Pd2AsP3 (P1)

Pd2AsP3 was built from PdAs2 (C2/c; itself made from PdP2 by substitution) by replacing 75% of the As by P in an ordered pattern.

LDA: plane-wave DFT (our DFT code), gave the structure
HSE06: hybrid DFT (VASP), at the LDA geometry
PET-OMat-S: machine-learned potential, relaxed for itself

Computing times, on virtual CPUs of a shared Intel Xeon (Granite Rapids) server
Method | k-points | One run
LDA (our DFT code) | 6×6×5 | 82 s on 1 CPU
HSE06 (VASP) | 3×3×3 | not given
PET-OMat-S | n/a | under 1 s on 1 CPU
One run is the wall time to compute the 6-atom cell from scratch, at fixed geometry with those k-points, plus any analysis of its bands, orbitals and charges, which differs between methods.

The HSE06 k-mesh misses a band edge, which was reached by a step of 0.27 eV along the LDA bands. The formation energy's elemental references include orthorhombic P. In LDA, the valence edge lies off the points of symmetry and was only roughly located, which at times puts the hole mass 10% or more off.

The crystal is triclinic (P1). Its primitive cell in extended XYZ format, in Å:
6
Lattice="3.3833 -2.939 -0.0004 3.4005 2.9591 -0.036 -3.0702 -0.0397 5.0388" pbc="T T T"
P 0.241 0.67 1.63
P 4.975 0.728 0.783
P -1.204 -0.752 4.246
As 3.432 -0.713 3.329
Pd 0.177 -1.443 2.502
Pd 1.663 1.461 0.017

At 0 K, LDA finds no imaginary vibration at the zone centre. Its LDA energy of mixing from PdAs2 and PdP2 in the C2/c structure is +16 meV/atom.

Property | LDA | HSE06 | PET-OMat-S
Band gap (eV) | 0.36 | 1.06 | n/a
Formation energy (eV/atom) | −0.442 | n/a | −0.388
Volume per atom (Å³) | 16.75 | n/a | 18.02
Bulk modulus (GPa) | 121 | n/a | 100
Harmonic-mean hole mass (m_e) | 0.53 | n/a | n/a
Shear modulus (GPa) | 60 | n/a | 47
Debye temperature from elasticity (K) | 401 | n/a | 358

In LDA the gap is indirect; the valence edge is mainly P p and Pd d.